Relaxed structures: Ti3AlN

In Ti3AlN, a fraction x of the N atoms was replaced by P. Every composition used one cell of 10 atoms with 2 of these sites, and the atoms and the lattice relaxed.

Ti3AlN (Cmcm), relaxed in r2SCAN (our DFT code):
{"group": "Cmcm", "cell": {"a": 3.059, "b": 10.738, "c": 8.414}, "sites": [["Al", "4c", 0, 0.2517, 0.25], ["N", "4a", 0, 0, 0], ["Ti", "4c", 0, 0.0358, 0.75], ["Ti", "8f", 0, 0.3749, 0.5353]]}

Ti3AlN (Cmcm), relaxed in PBEsol (our DFT code):
{"group": "Cmcm", "cell": {"a": 3.04, "b": 10.671, "c": 8.371}, "sites": [["Al", "4c", 0, 0.2514, 0.25], ["N", "4a", 0, 0, 0], ["Ti", "4c", 0, 0.0349, 0.75], ["Ti", "8f", 0, 0.3753, 0.5347]]}

Ti3AlN (Cmcm), relaxed in BEEF-vdW (VASP):
{"group": "Cmcm", "cell": {"a": 3.074, "b": 10.757, "c": 8.453}, "sites": [["Al", "4c", 0, 0.2517, 0.25], ["N", "4a", 0, 0, 0], ["Ti", "4c", 0, 0.0354, 0.75], ["Ti", "8f", 0, 0.3743, 0.5353]]}

Ti3AlN (Cmcm), relaxed in r2SCAN+D3(BJ) (our DFT code):
{"group": "Cmcm", "cell": {"a": 3.044, "b": 10.657, "c": 8.368}, "sites": [["Al", "4c", 0, 0.2516, 0.25], ["N", "4a", 0, 0, 0], ["Ti", "4c", 0, 0.0362, 0.75], ["Ti", "8f", 0, 0.3741, 0.5355]]}

Ti3AlN (Cmcm), relaxed in HSE06 (our DFT code):
{"group": "Cmcm", "cell": {"a": 3.043, "b": 10.69, "c": 8.379}, "sites": [["Al", "4c", 0, 0.2517, 0.25], ["N", "4a", 0, 0, 0], ["Ti", "4c", 0, 0.0362, 0.75], ["Ti", "8f", 0, 0.3755, 0.5352]]}

Ti3AlN (Cmcm), relaxed in LDA (CP2K):
{"group": "Cmcm", "cell": {"a": 3.02, "b": 10.545, "c": 8.274}, "sites": [["Al", "4c", 0, 0.2517, 0.25], ["N", "4a", 0, 0, 0], ["Ti", "4c", 0, 0.0364, 0.75], ["Ti", "8f", 0, 0.3748, 0.5361]]}

Ti6Al2PN (C2/m), relaxed in PBEsol (our DFT code):
{"group": "C2/m", "cell": {"a": 10.782, "b": 3.188, "c": 8.703, "beta": 91.26}, "sites": [["Al", "4i", 0.2468, 0.5, 0.2599], ["N", "2c", 0, 0, 0.5], ["P", "2a", 0, 0, 0], ["Ti", "4i", 0.0392, 0, 0.2715], ["Ti", "4i", 0.124, 0.5, 0.5366], ["Ti", "4i", 0.1487, 0.5, 0.9522]]}

Ti6Al2PN (C2/m), relaxed in BEEF-vdW (VASP):
{"group": "C2/m", "cell": {"a": 10.88, "b": 3.224, "c": 8.778, "beta": 91.37}, "sites": [["Al", "4i", 0.2459, 0.5, 0.2596], ["N", "2c", 0, 0, 0.5], ["P", "2a", 0, 0, 0], ["Ti", "4i", 0.0392, 0, 0.2713], ["Ti", "4i", 0.1253, 0.5, 0.5373], ["Ti", "4i", 0.1484, 0.5, 0.9506]]}

Ti6Al2PN (C2/m), relaxed in r2SCAN+D3(BJ) (our DFT code):
{"group": "C2/m", "cell": {"a": 10.775, "b": 3.196, "c": 8.696, "beta": 91.26}, "sites": [["Al", "4i", 0.2466, 0.5, 0.2595], ["N", "2c", 0, 0, 0.5], ["P", "2a", 0, 0, 0], ["Ti", "4i", 0.0402, 0, 0.2716], ["Ti", "4i", 0.1258, 0.5, 0.5373], ["Ti", "4i", 0.1483, 0.5, 0.9511]]}

Ti6Al2PN (C2/m), relaxed in HSE06 (our DFT code):
{"group": "C2/m", "cell": {"a": 10.84, "b": 3.19, "c": 8.7, "beta": 91.38}, "sites": [["Al", "4i", 0.2459, 0.5, 0.2594], ["N", "2c", 0, 0, 0.5], ["P", "2a", 0, 0, 0], ["Ti", "4i", 0.0392, 0, 0.2721], ["Ti", "4i", 0.125, 0.5, 0.5367], ["Ti", "4i", 0.1477, 0.5, 0.9512]]}

Ti6Al2PN (C2/m), relaxed in LDA (CP2K):
{"group": "C2/m", "cell": {"a": 10.63, "b": 3.169, "c": 8.615, "beta": 91.2}, "sites": [["Al", "4i", 0.2469, 0.5, 0.2604], ["N", "2c", 0, 0, 0.5], ["P", "2a", 0, 0, 0], ["Ti", "4i", 0.0406, 0, 0.2713], ["Ti", "4i", 0.1245, 0.5, 0.5376], ["Ti", "4i", 0.1494, 0.5, 0.9514]]}

Ti3AlP (Cmcm), relaxed in PBEsol (our DFT code):
{"group": "Cmcm", "cell": {"a": 3.377, "b": 10.706, "c": 9.036}, "sites": [["Al", "4c", 0, 0.2432, 0.25], ["P", "4a", 0, 0, 0], ["Ti", "4c", 0, 0.0535, 0.75], ["Ti", "8f", 0, 0.3522, 0.5418]]}

Ti3AlP (Cmcm), relaxed in BEEF-vdW (VASP):
{"group": "Cmcm", "cell": {"a": 3.394, "b": 10.872, "c": 9.119}, "sites": [["Al", "4c", 0, 0.2451, 0.25], ["P", "4a", 0, 0, 0], ["Ti", "4c", 0, 0.0528, 0.75], ["Ti", "8f", 0, 0.3522, 0.5422]]}
